Relaxed structures from a DFT study of interstitial Al in GaAs (F-43m)

They can include metastable forms, forms that only their symmetry keeps from distorting, and reference structures, such as a clean host or a free molecule. Many lattices were held, and may come from another functional.

A supercell with the defect (1 Al, 32 As and 32 Ga atoms, charge +3), relaxed in r2SCAN:
65
Lattice="0 11.3437 0 -11.3437 0 0 0 0 11.3437" pbc="T T T"
Ga -8.496 2.85 0.011
Ga -5.672 5.674 0.013
Ga -2.848 8.498 0.011
Ga 0 0.002 0.134
Ga -2.935 2.937 0.099
Ga -8.409 8.411 0.098
As -9.902 1.444 1.435
As -4.266 1.404 1.429
As -7.087 4.26 1.421
As -1.402 4.268 1.43
As -9.943 7.08 1.429
As -4.257 7.089 1.421
As -7.078 9.945 1.429
As -1.442 9.904 1.436
Ga -8.509 0.002 2.836
Ga -2.835 0.002 2.836
Ga 0 2.837 2.836
Ga -5.672 2.851 2.836
Ga -8.495 5.674 2.836
Ga -2.849 5.674 2.836
Ga -5.672 8.497 2.836
Ga 0 8.511 2.836
As -7.078 1.404 4.242
As -1.442 1.444 4.236
As -9.943 4.268 4.242
As -1.401 7.08 4.242
As -9.902 9.904 4.236
As -4.266 9.945 4.242
As -4.258 4.26 4.25
As -7.087 7.089 4.25
Ga 0 0.002 5.538
Ga -8.409 2.937 5.573
Ga -2.935 8.411 5.573
Ga -5.672 0.002 5.673
Ga -2.848 2.85 5.66
Ga -5.672 5.674 5.659
Ga 0 5.674 5.673
Ga -8.496 8.498 5.66
As -9.914 1.432 7.077
As -4.272 1.444 7.066
As -7.078 4.268 7.106
As -1.442 4.274 7.066
As -9.902 7.074 7.066
As -4.266 7.08 7.106
As -7.072 9.904 7.066
As -1.43 9.916 7.077
Ga -8.374 0.002 8.508
Ga -2.97 0.002 8.507
Al -0.001 0.003 8.508
Ga -5.672 2.837 8.507
Ga 0 2.972 8.507
Ga -8.509 5.674 8.507
Ga -2.835 5.674 8.507
Ga 0 8.376 8.508
Ga -5.672 8.511 8.507
As -7.072 1.444 9.949
As -1.43 1.433 9.938
As -9.902 4.274 9.949
As -4.266 4.268 9.909
As -7.078 7.08 9.909
As -1.442 7.074 9.949
As -9.914 9.916 9.937
As -4.272 9.904 9.949
Ga -5.672 0.002 11.342
Ga 0 5.674 11.342

A supercell with the defect (1 Al, 108 As and 108 Ga atoms, charge +3), relaxed in r2SCAN:
217
Lattice="0 17.0155 0 -17.0155 0 0 0 0 17.0155" pbc="T T T"
Ga -5.704 0.003 0.008
Ga -8.511 2.842 0.006
Ga -14.164 2.851 0.014
Ga -11.338 5.678 0.002
Ga -5.686 5.685 0.012
Ga -0.004 5.702 0.006
Ga -14.173 8.505 0.006
Ga -8.508 8.507 0.005
Ga -2.843 8.509 0.007
Ga -17.013 11.311 0.008
Ga -11.33 11.329 0.012
Ga -5.679 11.337 0.004
Ga -8.507 14.172 0.007
Ga -2.853 14.162 0.017
Ga -11.313 17.012 0.006
Ga -0.001 -0.001 0.148
Ga -2.947 2.944 0.111
Ga -14.072 14.069 0.111
As -15.572 1.444 1.449
As -9.921 1.422 1.425
As -4.272 1.398 1.436
As -12.754 4.262 1.425
As -7.094 4.256 1.421
As -1.4 4.27 1.434
As -15.594 7.095 1.425
As -9.925 7.091 1.42
As -4.258 7.092 1.422
As -12.76 9.922 1.421
As -7.093 9.923 1.422
As -1.424 9.919 1.427
As -15.618 12.744 1.435
As -9.924 12.758 1.422
As -4.264 12.751 1.428
As -12.746 15.615 1.434
As -7.097 15.592 1.427
As -1.446 15.57 1.451
Ga -8.509 0 2.841
Ga -11.338 2.84 2.84
Ga -14.176 5.678 2.84
Ga -8.509 5.677 2.84
Ga -11.339 8.506 2.84
Ga -5.677 8.509 2.841
Ga 0 8.507 2.841
Ga -8.507 11.338 2.841
Ga -2.84 11.337 2.843
Ga -5.679 14.176 2.843
Ga -2.844 0.003 2.868
Ga -5.687 2.848 2.851
Ga -0.004 2.843 2.866
Ga -2.848 5.685 2.85
Ga -14.167 11.329 2.851
Ga -17.013 14.172 2.868
Ga -11.33 14.167 2.85
Ga -14.173 17.012 2.866
As -12.754 1.422 4.258
As -7.094 1.416 4.257
As -1.421 1.42 4.264
As -15.594 4.262 4.258
As -9.924 4.256 4.254
As -4.257 4.256 4.258
As -12.76 7.091 4.254
As -7.092 7.09 4.255
As -1.418 7.092 4.257
As -15.6 9.922 4.257
As -9.925 9.924 4.256
As -4.258 9.923 4.257
As -12.76 12.759 4.258
As -7.093 12.758 4.257
As -1.424 12.753 4.26
As -15.596 15.595 4.264
As -9.923 15.598 4.257
As -4.263 15.592 4.261
Ga -11.338 0.001 5.671
Ga -5.678 0 5.672
Ga 0 0.001 5.671
Ga -14.172 2.844 5.667
Ga -8.507 2.843 5.671
Ga -2.842 2.842 5.675
Ga -11.338 5.678 5.668
Ga -5.676 5.677 5.673
Ga 0.001 5.678 5.671
Ga -14.173 8.509 5.671
Ga -8.507 8.508 5.671
Ga -2.841 8.507 5.672
Ga -11.339 11.339 5.673
Ga -5.677 11.339 5.671
Ga 0 11.338 5.672
Ga -14.173 14.173 5.675
Ga -8.508 14.175 5.672
Ga -2.843 14.172 5.67
As -15.594 1.421 7.077
As -9.922 1.417 7.086
As -4.261 1.422 7.085
As -12.758 4.258 7.084
As -7.091 4.256 7.088
As -1.422 4.262 7.084
As -15.598 7.094 7.086
As -9.924 7.092 7.088
As -4.256 7.091 7.089
As -12.76 9.925 7.088
As -7.092 9.924 7.089
As -1.418 9.922 7.087
As -15.594 12.754 7.085
As -9.925 12.759 7.089
As -4.258 12.758 7.088
As -12.754 15.594 7.084
As -7.093 15.598 7.087
As -1.42 15.595 7.079
Ga -14.171 0.006 8.475
Ga -8.507 0.001 8.502
Ga -17.009 2.845 8.475
Ga -5.677 2.84 8.502
Ga -11.327 2.851 8.491
Ga -14.164 5.688 8.491
Ga -8.505 5.678 8.501
Ga -2.838 5.678 8.502
Ga -11.338 8.511 8.501
Ga -5.676 8.506 8.502
Ga 0.001 8.509 8.502
Ga -14.176 11.339 8.502
Ga -8.509 11.339 8.502
Ga -2.848 11.329 8.494
Ga -11.338 14.177 8.502
Ga -5.686 14.167 8.494
Ga -0.004 14.174 8.477
Ga -2.842 17.012 8.477
As -12.744 1.402 9.908
As -7.094 1.422 9.918
As -1.442 1.445 9.893
As -15.613 4.272 9.908
As -9.921 4.258 9.922
As -4.261 4.262 9.918
As -12.758 7.095 9.922
As -7.091 7.091 9.923
As -1.422 7.096 9.918
As -15.593 9.921 9.918
As -9.924 9.925 9.923
As -4.257 9.922 9.924
As -1.4 12.746 9.91
As -12.754 12.754 9.918
As -7.094 12.759 9.924
As -15.57 15.573 9.893
As -9.92 15.594 9.918
As -4.27 15.615 9.91
Ga 0 0 11.196
Ga -14.07 2.946 11.234
Ga -2.947 14.069 11.236
Ga -11.312 0.006 11.335
Ga -8.503 2.844 11.336
Ga -2.85 2.851 11.328
Ga -17.009 5.704 11.335
Ga -11.327 5.688 11.328
Ga -5.677 5.678 11.34
Ga -14.172 8.513 11.336
Ga -8.507 8.509 11.337
Ga -2.842 8.505 11.337
Ga -11.338 11.339 11.34
Ga -5.687 11.329 11.331
Ga -0.004 11.313 11.336
Ga -14.164 14.166 11.328
Ga -8.511 14.173 11.337
Ga -5.702 17.012 11.336
As -15.585 1.431 12.749
As -4.285 1.444 12.735
As -1.442 4.287 12.734
As -15.572 12.73 12.736
As -12.729 15.573 12.734
As -1.429 15.587 12.749
As -9.914 1.421 12.758
As -12.744 4.272 12.777
As -7.094 4.262 12.757
As -15.594 7.102 12.758
As -9.922 7.094 12.762
As -4.261 7.095 12.758
As -12.754 9.921 12.757
As -7.094 9.922 12.764
As -1.421 9.915 12.759
As -4.272 12.744 12.782
As -9.921 12.754 12.758
As -7.101 15.595 12.759
Ga -14.032 0 14.179
Ga -8.508 0.001 14.179
Ga -2.984 -0.001 14.18
Al -0.002 -0.001 14.181
Ga -11.312 2.845 14.173
Ga -5.702 2.843 14.183
Ga 0 2.984 14.179
Ga -14.171 5.704 14.173
Ga -8.507 5.678 14.179
Ga -2.842 5.702 14.183
Ga -11.338 8.509 14.179
Ga -5.678 8.507 14.18
Ga 0 8.508 14.179
Ga -14.173 11.313 14.183
Ga -8.509 11.338 14.18
Ga -2.844 11.311 14.177
Ga -0.001 14.031 14.18
Ga -11.313 14.174 14.183
Ga -5.704 14.172 14.176
As -12.729 1.445 15.622
As -7.101 1.42 15.6
As -1.429 1.431 15.609
As -15.57 4.287 15.622
As -9.92 4.262 15.601
As -4.27 4.27 15.58
As -12.754 7.096 15.601
As -7.093 7.092 15.597
As -1.42 7.101 15.6
As -15.596 9.915 15.6
As -9.923 9.922 15.597
As -4.263 9.919 15.603
As -12.746 12.746 15.58
As -1.446 12.729 15.625
As -7.097 12.753 15.603
As -15.585 15.587 15.608
As -9.915 15.595 15.6
As -4.287 15.57 15.625

A supercell with the defect (1 Al, 32 As and 32 Ga atoms, charge +3), relaxed in HSE06 with r2SCAN's correction to the forces for the k-mesh:
65
Lattice="0 11.3332 0 -11.3332 0 0 0 0 11.3332" pbc="T T T"
Ga -8.489 2.845 0.012
Ga -5.667 5.667 0.012
Ga -2.845 8.489 0.011
Ga -0.001 0 0.13
Ga -2.935 2.935 0.101
Ga -8.4 8.399 0.1
As -9.893 1.44 1.433
As -4.262 1.4 1.428
As -7.08 4.254 1.419
As -1.399 4.263 1.428
As -9.934 7.072 1.428
As -4.253 7.081 1.419
As -7.071 9.935 1.428
As -1.44 9.894 1.433
Ga -8.503 0 2.833
Ga -2.832 0 2.833
Ga -5.667 2.846 2.833
Ga -0.001 2.831 2.833
Ga -8.488 5.667 2.833
Ga -2.847 5.667 2.833
Ga -5.667 8.487 2.833
Ga -0.001 8.502 2.833
As -7.071 1.4 4.237
As -1.44 1.44 4.233
As -9.934 4.263 4.237
As -4.253 4.254 4.246
As -7.08 7.081 4.246
As -1.399 7.072 4.237
As -9.894 9.894 4.233
As -4.262 9.935 4.237
Ga 0 0 5.536
Ga -8.398 2.936 5.564
Ga -2.935 8.399 5.565
Ga -5.668 0 5.669
Ga -2.846 2.845 5.655
Ga -5.667 5.667 5.654
Ga -0.001 5.666 5.669
Ga -8.489 8.488 5.655
As -9.904 1.43 7.07
As -4.267 1.44 7.059
As -7.071 4.263 7.1
As -1.44 4.267 7.059
As -9.893 7.066 7.059
As -4.262 7.072 7.1
As -7.067 9.894 7.059
As -1.429 9.905 7.071
Ga -8.371 0 8.5
Ga -2.964 0 8.5
Al -0.001 0.001 8.499
Ga -5.668 2.831 8.5
Ga 0 2.963 8.5
Ga -8.503 5.666 8.5
Ga -2.832 5.667 8.5
Ga -0.001 8.369 8.5
Ga -5.667 8.502 8.499
As -7.067 1.44 9.939
As -1.429 1.429 9.928
As -9.894 4.267 9.939
As -4.262 4.263 9.898
As -7.071 7.072 9.898
As -1.44 7.067 9.939
As -9.905 9.905 9.928
As -4.267 9.894 9.939
Ga -5.667 0 11.331
Ga -0.001 5.667 11.331

A supercell with the defect (1 Al, 32 As and 32 Ga atoms, charge +3), relaxed in PBEsol with r2SCAN's correction to the forces for the k-mesh:
65
Lattice="0 11.3667 0 -11.3667 0 0 0 0 11.3667" pbc="T T T"
Ga -8.513 2.854 0.012
Ga -5.684 5.683 0.012
Ga -2.855 8.512 0.013
Ga -0.001 -0.001 0.124
Ga -2.944 2.941 0.101
Ga -8.427 8.424 0.101
As -9.922 1.446 1.435
As -4.276 1.401 1.434
As -7.1 4.267 1.424
As -1.403 4.276 1.433
As -9.967 7.091 1.434
As -4.267 7.1 1.425
As -1.446 9.922 1.436
As -7.091 9.965 1.433
Ga -8.53 0 2.841
Ga -2.838 0 2.842
Ga -0.001 2.837 2.84
Ga -5.684 2.855 2.841
Ga -8.512 5.684 2.841
Ga -2.855 5.683 2.842
Ga -5.684 8.513 2.842
Ga -0.001 8.529 2.842
As -7.09 1.402 4.248
As -1.444 1.446 4.245
As -9.965 4.277 4.247
As -1.402 7.092 4.249
As -9.921 9.923 4.245
As -4.276 9.965 4.249
As -4.266 4.267 4.258
As -7.1 7.101 4.258
Ga 0 0 5.558
Ga -8.424 2.944 5.581
Ga -2.944 8.424 5.584
Ga -5.683 0 5.687
Ga -2.854 2.854 5.671
Ga -5.684 5.684 5.67
Ga -0.001 5.684 5.687
Ga -8.513 8.513 5.671
As -9.926 1.441 7.084
As -4.278 1.446 7.079
As -7.09 4.277 7.123
As -1.444 4.28 7.079
As -9.921 7.089 7.079
As -4.276 7.091 7.124
As -7.087 9.923 7.079
As -1.439 9.928 7.084
Ga -8.401 0 8.525
Ga -2.967 -0.001 8.525
Al -0.001 0.001 8.525
Ga -5.683 2.837 8.525
Ga 0 2.967 8.525
Ga -8.529 5.684 8.525
Ga -2.838 5.682 8.525
Ga -0.001 8.4 8.525
Ga -5.685 8.529 8.525
As -4.276 4.276 9.926
As -7.091 7.092 9.926
As -7.087 1.446 9.969
As -1.439 1.441 9.963
As -9.921 4.28 9.969
As -1.445 7.088 9.97
As -9.927 9.928 9.963
As -4.279 9.922 9.97
Ga -5.685 0 11.362
Ga -0.001 5.682 11.363
